Tetragonal YScIn2N4 from first principles

The starting structure is that of ScN (Fm-3m), with 1/2 of the Sc replaced by In and 1/4 of the Sc replaced by Y in one ordered arrangement.

How was it computed?
VASP relaxed the cell in r2SCAN, with PBE PAW potentials (N, Sc_sv, Y_sv, In_d), a 520 eV cutoff, Gaussian smearing of 0.1 eV. That geometry also served for TPSS (VASP). A copy was also relaxed with PBEsol (VASP) and the machine-learned potential PET-OMat-S.

Computing times, on virtual CPUs of a shared server
Method | k-points | One run
r2SCAN (VASP) | 11×11×11 | not given
r2SCAN (GPAW) | 11×11×11 | 31 min on 8 CPUs
PBEsol (VASP) | 11×11×11 | not given
TPSS (VASP) | 11×11×11 | not given
PET-OMat-S | n/a | under 1 s on 1 CPU
One run is the wall time to compute the 8-atom cell from scratch, at fixed geometry with those k-points, plus any analysis of its bands, orbitals and charges, which differs between methods.

Where are the atoms?
The crystal is tetragonal, I-4m2 (No. 119), with a = 4.733 Å, c = 9.242 Å. Its sites are N 4e (0, 0, 0.258), 4f (1/2, 0, 0.005); Sc 2b (0, 0, 1/2); Y 2c (0, 1/2, 1/4); In 2a (0, 0, 0), 2d (1/2, 0, 1/4). Y has 6 N at 2.35 to 2.37 Å; Sc has 6 N at 2.24 to 2.37 Å; In has 6 N at 2.27 to 2.38 Å.

What does the calculation predict?
Property | r2SCAN | PBEsol | PET-OMat-S | TPSS
Band gap (eV) | 1.57 | 1.18 | n/a | 1.20
Formation energy (eV/atom) | −0.990 | −0.876 | −0.769 | n/a
Volume per atom (Å³) | 12.94 | 12.73 | 13.17 | n/a
Bulk modulus (GPa) | n/a | n/a | 160 | n/a
Harmonic-mean electron mass (m_e) | 0.209 | 0.192 | n/a | 0.177

In r2SCAN the gap is indirect; the valence edge is mainly N p; the conduction edge is mainly In s and N s.

What is known of its stability?
At 0 K, PET-OMat-S finds no imaginary vibration in a supercell of 64 atoms.